Monoclinic Yb3Ag2HgGe3 from first principles

This crystal was built from YbAgGe (P-62m) by replacing 33.3% of the Ag by Hg in an ordered pattern, then rearranging the Hg and Ag atoms into a pattern of space group Cm.

Structure relaxed by r2SCAN in our DFT code. Also run on that structure: the hybrid HSE06 (our DFT code).

Computing times, on virtual CPUs of a shared AMD EPYC server
Method | k-points | One run
r2SCAN (our DFT code) | 6×6×6 | 3.7 min on 16 CPUs
r2SCAN (VASP) | 6×6×6 | not given
MS-PBEl (VASP) | 6×6×6 | not given
HSE06 (our DFT code) | 6×6×6 | 20 min on 16 CPUs
One run is the wall time to compute the 18-atom cell from scratch, at fixed geometry with those k-points, plus any analysis of its bands, orbitals and charges, which differs between methods.

HSE06 tends to make a metal's bands too wide and its moments too large, so a GGA is often nearer to measurement. The density of states is a broadened average over interpolated bands, and can be 20% or more from the value at the Fermi level itself. The k-mesh alone can make changes of about 3% in the density of states, so its trend here is hardly resolved. A review of the runs doubts the density of states from r2SCAN (our DFT code), as the average over energy may be far from the value at the Fermi level itself, and can even change the other way.

The crystal is monoclinic (Cm). Its primitive cell in extended XYZ format, in Å:
18
Lattice="7.18 0.0582 0 -3.6124 6.1729 4.2664 -3.5676 -6.2311 4.2664" pbc="T T T"
Ge -3.52 6.141 4.258
Ge 0.092 -0.032 4.275
Ge -3.51 -2.105 6.4
Ge 3.616 -2.021 2.133
Ge 3.605 2.132 2.133
Ge -3.449 2.057 6.4
Hg -1.741 0.014 2.133
Hg 0.988 1.577 6.4
Ag -1.717 -0.051 6.4
Ag 0.971 1.543 2.133
Ag 0.977 -1.572 6.4
Ag 0.985 -1.533 2.133
Yb -4.094 -0.028 8.509
Yb 3.086 0.03 4.291
Yb -1.428 -2.608 4.272
Yb 2.14 3.623 4.261
Yb 2.17 -3.577 4.29
Yb -1.443 2.595 4.243

Property | Method and value
Formation energy (eV/atom) | r2SCAN gives −0.575
Volume per atom (Å³) | r2SCAN gives 21.11
Density of states within 0.4 eV of E_F (states/eV per atom) | r2SCAN gives 4.46, HSE06 gives 0.56

It has no band gap in r2SCAN. It has none in HSE06 either. In VASP, r2SCAN gives a density of states within 0.4 eV of E_F of 0.49 states/eV per atom.

At 0 K, the machine-learned potential SevenNet-l3i5 finds no imaginary vibration at the zone centre. In r2SCAN another ordering, of space group Amm2, lies 3 meV/atom lower.